Computed properties of Ba2NaAgCu2O4 (P-1)

This crystal was built from BaAgCuO2 (C2/c; itself made from Ag2PbO2 by substitution) by replacing 50% of the Ag by Na in an ordered pattern.

How was it computed?
Structure relaxed by PBE in our DFT code. Also run on that structure: the hybrid r2SCAN0 (our DFT code). Relaxed separately: the machine-learned potential MACE-MPA-0.

Computing times, on virtual CPUs of a shared Intel Xeon (Granite Rapids) server
Method | k-points | One run
PBE (our DFT code) | 5×5×5 | 98 s on 1 CPU
r2SCAN (our DFT code) | 5×5×5 | 3.6 min on 1 CPU
r2SCAN0 (our DFT code) | 3×3×3 | 5.8 min on 2 CPUs
MACE-MPA-0 | n/a | under 1 s on 1 CPU
One run is the wall time to compute the 10-atom cell from scratch, at fixed geometry with those k-points, plus any analysis of its bands, orbitals and charges, which differs between methods.

The cell's proportions changed by 25% as it relaxed.

What does the calculation predict?
Property | PBE | r2SCAN0 | MACE-MPA-0
Band gap (eV) | 1.54 | 3.93 | n/a
Formation energy (eV/atom) | −1.418 | n/a | −1.503
Volume per atom (Å³) | 18.90 | n/a | 19.00
Bulk modulus (GPa) | 42 | n/a | 41
Harmonic-mean electron mass (m_e) | 1.131 | n/a | n/a
Shear modulus (GPa) | 15 | n/a | 13

In PBE the gap is direct; the valence edge is mainly Cu d and O p. In VASP, PBE gives a harmonic-mean electron mass of 1.029 m_e.

What is known of its stability?
At 0 K, PBE finds a vibration that is very soft or unstable.

Where are the atoms?
data_Ba2NaAgCu2O4
_symmetry_space_group_name_H-M 'P-1'
_symmetry_Int_Tables_number 2
_cell_length_a 5.532
_cell_length_b 6.391
_cell_length_c 6.793
_cell_angle_alpha 116.37
_cell_angle_beta 91.69
_cell_angle_gamma 114.51
loop_
_atom_site_label
_atom_site_fract_x
_atom_site_fract_y
_atom_site_fract_z
O1 0.1677 0.253 0.4854
O2 0.3758 0.7648 0.1042
Cu1 0.5 0 0
Cu2 0.5 0.5 0.5
Na1 0.5 0 0.5
Ag1 0 0.5 0.5
Ba1 0.1263 0.2438 0.8616

Ba has 5 O at 2.60 to 2.78 Å.